Relaxed structures: Cs2SiF6

In Cs2SiF6, a fraction x of the F atoms was replaced by Cl. Every composition used one cell of 9 atoms with 6 of these sites, and the atoms and the lattice relaxed.

Cs2SiF6 (Fm-3m), relaxed in LDA (CP2K):
{"group": "Fm-3m", "cell": {"a": 8.62}, "sites": [["Cs", "8c", 0.25, 0.25, 0.25], ["F", "24e", 0, 0, 0.1964], ["Si", "4a", 0, 0, 0]]}

Cs2SiCl2F4 (I4/mmm), relaxed in PBEsol (GPAW):
{"group": "I4/mmm", "cell": {"a": 6.863, "c": 8.586}, "sites": [["Cl", "4e", 0, 0, 0.2635], ["Cs", "4d", 0, 0.5, 0.25], ["F", "8h", 0.1753, 0.1753, 0], ["Si", "2a", 0, 0, 0]]}

Cs2SiCl2F4 (I4/mmm), relaxed in LDA (CP2K):
{"group": "I4/mmm", "cell": {"a": 6.726, "c": 8.002}, "sites": [["Cl", "4e", 0, 0, 0.28], ["Cs", "4d", 0, 0.5, 0.25], ["F", "8h", 0.1765, 0.1765, 0], ["Si", "2a", 0, 0, 0]]}

Cs2SiCl3F3 (Fmm2), relaxed in PBEsol (GPAW):
{"group": "Fmm2", "cell": {"a": 9.543, "b": 9.851, "c": 9.839}, "sites": [["Cl", "4a", 0, 0, 0.2211], ["Cl", "8d", 0.2364, 0, 0.9934], ["Cs", "8b", 0.25, 0.25, 0.246], ["F", "4a", 0, 0, 0.8189], ["F", "8c", 0, 0.1713, 0.9954], ["Si", "4a", 0, 0, 0.9904]]}

Cs2SiCl3F3 (Fmm2), relaxed in LDA (CP2K):
{"group": "Fmm2", "cell": {"a": 9.049, "b": 9.76, "c": 9.52}, "sites": [["Cl", "4a", 0, 0, 0.225], ["Cl", "8d", 0.247, 0, 0.994], ["Cs", "8b", 0.25, 0.25, 0.2469], ["F", "4a", 0, 0, 0.8151], ["F", "8c", 0, 0.171, 0.994], ["Si", "4a", 0, 0, 0.99]]}

Cs2SiCl5F (I4mm), relaxed in PBEsol (GPAW):
{"group": "I4mm", "cell": {"a": 7.124, "c": 10.015}, "sites": [["Cl", "2a", 0, 0, 0.2156], ["Cl", "8c", 0.2222, 0.2222, 0.9939], ["Cs", "4b", 0, 0.5, 0.2452], ["F", "2a", 0, 0, 0.8257], ["Si", "2a", 0, 0, 0.9929]]}

Cs2SiCl5F (I4mm), relaxed in LDA (CP2K):
{"group": "I4mm", "cell": {"a": 6.88, "c": 9.844}, "sites": [["Cl", "2a", 0, 0, 0.7821], ["Cl", "8c", 0.2284, 0.2284, 0.0064], ["Cs", "4b", 0, 0.5, 0.2549], ["F", "2a", 0, 0, 0.1753], ["Si", "2a", 0, 0, 0.0072]]}

Cs2SiCl6 (Fm-3m), relaxed in LDA (CP2K):
{"group": "Fm-3m", "cell": {"a": 9.851}, "sites": [["Cl", "24e", 0, 0, 0.2249], ["Cs", "8c", 0.25, 0.25, 0.25], ["Si", "4a", 0, 0, 0]]}
